Relaxed structures: VFeGa

The outermost plane of Ga on both faces of a (110) film of VFeGa was replaced by Al, Zn or In. The film has 15 atoms in its cell. They relaxed, at the in-plane lattice that an earlier step gave it.

A (110) film of VFeGa, about 10 Å thick, relaxed in PBEsol:
15
Lattice="4.0201 0 0 -2.01 4.4918 0 0 0 21.04" pbc="T T F"
Ga 2.01 2.78 6.209
V 2.01 0.11 6.559
Fe 0 1.312 6.658
Fe 2.01 1.279 8.479
Ga 0 2.791 8.532
V 2.01 4.454 8.461
Fe 0 1.266 10.52
Ga 2.01 2.801 10.52
V 0 4.487 10.52
Ga 0 2.791 12.508
Fe 2.01 1.279 12.561
V 2.01 4.454 12.579
Fe 0 1.312 14.382
V 2.01 0.11 14.481
Ga 2.01 2.78 14.831

A (110) film of VFeGa, about 10 Å thick, relaxed in r2SCAN:
15
Lattice="4.0201 0 0 -2.01 4.4918 0 0 0 21.04" pbc="T T F"
Ga 2.01 2.776 6.176
V 2.01 0.108 6.529
Fe 0 1.312 6.631
V 2.01 4.457 8.44
Fe 2.01 1.28 8.467
Ga 0 2.79 8.52
V 2.01 0.001 10.52
Fe 0 1.263 10.52
Ga 2.01 2.807 10.52
Ga 0 2.79 12.52
Fe 2.01 1.28 12.573
V 2.01 4.457 12.6
Fe 0 1.312 14.409
V 2.01 0.108 14.511
Ga 2.01 2.776 14.864

A (110) film of VFeGa, about 10 Å thick, with Al for the outermost Ga, spin-polarized, relaxed in PBEsol:
15
Lattice="4.0201 0 0 -2.01 4.4918 0 0 0 21.6239" pbc="T T F"
Al 2.01 2.788 6.548
V 2.01 0.109 6.841
Fe 0 1.273 6.917
Fe 2.01 1.283 8.759
Ga 0 2.796 8.792
V 2.01 4.465 8.774
Fe 0 1.291 10.812
Ga 2.01 2.795 10.812
V 0 4.491 10.812
Ga 0 2.796 12.832
V 2.01 4.465 12.85
Fe 2.01 1.283 12.864
Fe 0 1.273 14.707
V 2.01 0.109 14.783
Al 2.01 2.788 15.076

A (110) film of VFeGa, about 10 Å thick, with Al for the outermost Ga, spin-polarized, relaxed in r2SCAN (doubtful):
15
Lattice="4.0201 0 0 -2.01 4.4918 0 0 0 21.6239" pbc="T T F"
Al 2.01 2.794 6.462
V 2.01 0.033 6.608
Fe 0 1.275 6.725
Fe 2.01 1.303 8.682
Ga 0 2.824 8.722
V 2.01 4.467 8.697
V 2.01 0.009 10.812
Fe 0 1.291 10.812
Ga 2.01 2.824 10.812
Fe 2.01 1.303 12.942
Ga 0 2.824 12.902
V 2.01 4.467 12.927
Fe 0 1.275 14.899
V 2.01 0.033 15.015
Al 2.01 2.794 15.162

A (110) film of VFeGa, about 10 Å thick, with Zn for the outermost Ga, spin-polarized, relaxed in PBEsol:
15
Lattice="4.0201 0 0 -2.01 4.4918 0 0 0 21.6239" pbc="T T F"
Zn 2.01 2.816 6.529
V 2.01 0.153 6.802
Fe 0 1.27 6.959
V 2.01 4.468 8.738
Fe 2.01 1.249 8.771
Ga 0 2.798 8.798
Fe 0 1.231 10.812
Ga 2.01 2.789 10.812
V 0 4.481 10.812
Ga 0 2.798 12.826
Fe 2.01 1.249 12.853
V 2.01 4.468 12.885
Fe 0 1.27 14.665
V 2.01 0.153 14.822
Zn 2.01 2.816 15.095

A (110) film of VFeGa, about 10 Å thick, with Zn for the outermost Ga, spin-polarized, relaxed in r2SCAN (doubtful):
15
Lattice="4.0201 0 0 -2.01 4.4918 0 0 0 21.6239" pbc="T T F"
Zn 2.01 2.82 6.353
V 2.01 0.048 6.535
Fe 0 1.322 6.722
Fe 2.01 1.279 8.642
Ga 0 2.805 8.741
V 2.01 4.462 8.665
Fe 0 1.25 10.812
Ga 2.01 2.795 10.812
V 0 4.49 10.812
Ga 0 2.805 12.883
Fe 2.01 1.279 12.981
V 2.01 4.462 12.959
Fe 0 1.322 14.902
V 2.01 0.048 15.089
Zn 2.01 2.82 15.271

A (110) film of VFeGa, about 10 Å thick, with In for the outermost Ga, spin-polarized, relaxed in PBEsol:
15
Lattice="4.0201 0 0 -2.01 4.4918 0 0 0 21.6239" pbc="T T F"
In 2.01 2.826 6.145
V 2.01 0.114 6.903
Fe 0 1.221 6.918
Fe 2.01 1.305 8.79
Ga 0 2.779 8.786
V 2.01 4.453 8.755
V 2.01 0.022 10.812
Fe 0 1.285 10.812
Ga 2.01 2.812 10.812
Fe 2.01 1.305 12.834
Ga 0 2.779 12.838
V 2.01 4.453 12.869
V 2.01 0.114 14.721
Fe 0 1.221 14.706
In 2.01 2.826 15.479

A (110) film of VFeGa, about 10 Å thick, with In for the outermost Ga, spin-polarized, relaxed in r2SCAN (doubtful):
15
Lattice="4.0201 0 0 -2.01 4.4918 0 0 0 21.6239" pbc="T T F"
In 2.01 2.812 5.882
V 2.01 0.063 6.604
Fe 0 1.262 6.726
Fe 2.01 1.331 8.619
Ga 0 2.803 8.731
V 2.01 4.467 8.692
V 2.01 0.001 10.812
Fe 0 1.247 10.812
Ga 2.01 2.791 10.812
Ga 0 2.803 12.893
V 2.01 4.467 12.932
Fe 2.01 1.331 13.005
Fe 0 1.262 14.898
V 2.01 0.063 15.02
In 2.01 2.812 15.742
